Relaxed structures: Li4Zn4As3P

In Li4Zn4As3P, one P atom in 4 was replaced by C or Si. All runs used one cell of 48 atoms, in which the atoms and the lattice relaxed.

C substituting for P in Li4Zn4As3P (P-43m), 1 in 4, relaxed in PBE (GPAW):
{"group": "I-43m", "cell": {"a": 11.737}, "sites": [["As", "24g", 0.0002, 0.2474, 0.2474], ["C", "2a", 0, 0, 0], ["Li", "8c", 0.1148, 0.1148, 0.1148], ["Li", "24g", 0.1246, 0.3753, 0.3753], ["P", "6b", 0, 0, 0.5], ["Zn", "8c", 0.1086, 0.1086, 0.8914], ["Zn", "24g", 0.1239, 0.3756, 0.6244]]}

Si substituting for P in Li4Zn4As3P (P-43m), 1 in 4, relaxed in PBE (GPAW):
{"group": "I-43m", "cell": {"a": 11.846}, "sites": [["As", "24g", 0.0002, 0.2507, 0.7493], ["Li", "8c", 0.1251, 0.1251, 0.1251], ["Li", "24g", 0.1235, 0.1235, 0.6244], ["P", "6b", 0, 0, 0.5], ["Si", "2a", 0, 0, 0], ["Zn", "8c", 0.1206, 0.1206, 0.8794], ["Zn", "24g", 0.1227, 0.3771, 0.6229]]}
